Crystal record: Hf3Ta2Se10 (C2/m)

The starting structure is that of HfSe2 (P-3m1), with 2/5 of the Hf replaced by Ta in one ordered arrangement.

The geometry is from r2SCAN+D3(BJ) (our DFT code, 500 eV cutoff) under symmetry constraints. Values from rVV10 (our DFT code) follow a separate relaxation.

Computing times, on virtual CPUs of a shared AMD EPYC server
Method | k-points | One run
r2SCAN+D3(BJ) (our DFT code) | 9×5×9 | 2.4 min on 6 CPUs
r2SCAN+D3(BJ) (VASP) | 9×5×9 | not given
rVV10 (our DFT code) | 9×5×9 | 2.4 min on 4 CPUs
r2SCAN+rVV10 (our DFT code) | 9×5×9 | 2 min on 6 CPUs
One run is the wall time to compute the 15-atom cell from scratch, at fixed geometry with those k-points, plus any analysis of its bands, orbitals and charges, which differs between methods.

The density of states is a broadened average over interpolated bands, and can be 20% or more from the value at the Fermi level itself.

data_Hf3Ta2Se10
_symmetry_space_group_name_H-M 'C2/m'
_symmetry_Int_Tables_number 12
_cell_length_a 31.548
_cell_length_b 3.636
_cell_length_c 6.223
_cell_angle_alpha 90
_cell_angle_beta 90.28
_cell_angle_gamma 90
loop_
_atom_site_label
_atom_site_fract_x
_atom_site_fract_y
_atom_site_fract_z
Se1 0.0688 0 0.751
Se2 0.5345 0 0.2562
Se3 0.1383 0 0.2611
Se4 0.3292 0 0.2465
Se5 0.7337 0 0.2661
Hf1 0.6034 0 0.0072
Hf2 0 0 0
Ta1 0.2052 0 0.0032

Formation energy (eV/atom): r2SCAN+D3(BJ) gives −1.275, rVV10 gives −1.038
Volume per atom (Å³): r2SCAN+D3(BJ) gives 23.79, rVV10 gives 24.45
Density of states within 0.4 eV of E_F (states/eV per atom): r2SCAN+D3(BJ) gives 0.28, rVV10 gives 0.33
Highest phonon at Γ (cm⁻¹): rVV10 gives 231

It has no band gap in r2SCAN+D3(BJ), and the states at the Fermi level are mainly Ta d and Se p.

At 0 K, rVV10 finds no imaginary vibration at the zone centre.